Trigonal Zr10ZnCdPb6 from first principles

This crystal was derived from Zr5CdPb3 (P63/mcm) by replacing 50% of the Cd by Zn in an ordered pattern.

Method
The geometry is from r2SCAN (VASP, 450 eV cutoff) under symmetry constraints. Single-point runs followed with the hybrid HSE06 (VASP). Values from PBEsol (GPAW) follow a separate relaxation.

Computing times, on virtual CPUs of a shared AMD EPYC server
Method | k-points | One run
r2SCAN (VASP) | 4×4×6 | not given
PBEsol (GPAW) | 4×4×6 | 11 min on 8 CPUs
LAK (VASP) | 4×4×6 | not given
HSE06 (VASP) | 4×4×6 | not given
HSE12s (VASP) | 4×4×6 | not given
One run is the wall time to compute the 18-atom cell from scratch, at fixed geometry with those k-points, plus any analysis of its bands, orbitals and charges, which differs between methods. HSE06 (VASP) takes its exact exchange from every second k-point along each axis.

HSE06 tends to make a metal's bands too wide and its moments too large, so a GGA is often nearer to measurement. The density of states is a broadened average over interpolated bands, and can be 20% or more from the value at the Fermi level itself.

Properties
Property | Method and value
Formation energy (eV/atom) | r2SCAN gives −0.400, PBEsol gives −0.395
Volume per atom (Å³) | r2SCAN gives 22.42, PBEsol gives 21.62
Density of states within 0.4 eV of E_F (states/eV per atom) | r2SCAN gives 0.70, HSE06 gives 0.57, PBEsol gives 0.73

It has no band gap in r2SCAN, and the states at the Fermi level are mainly Zr d. It has none in HSE06 or HSE12s either. BEEF-vdW in the program VASP disagrees on the formation energy, giving −0.228 eV/atom.

Stability
At 0 K, the machine-learned potential PET-MAD-S 1.6 finds no imaginary vibration in a supercell of 36 atoms. Its r2SCAN energy of mixing from Zr5CdPb3 and Zr5ZnPb3 in the P63/mcm structure is +4 meV/atom.

Structure
data_Zr10ZnCdPb6
_symmetry_space_group_name_H-M 'P-31m'
_symmetry_Int_Tables_number 162
_cell_length_a 8.819
_cell_length_b 8.819
_cell_length_c 5.99
_cell_angle_alpha 90
_cell_angle_beta 90
_cell_angle_gamma 120
loop_
_atom_site_label
_atom_site_fract_x
_atom_site_fract_y
_atom_site_fract_z
Zr1 0.3333 0.6667 0.5
Zr2 0.3333 0.6667 0
Zr3 0 0.7283 0.2629
Zn1 0 0 0.5
Cd1 0 0 0
Pb1 0 0.3828 0.2451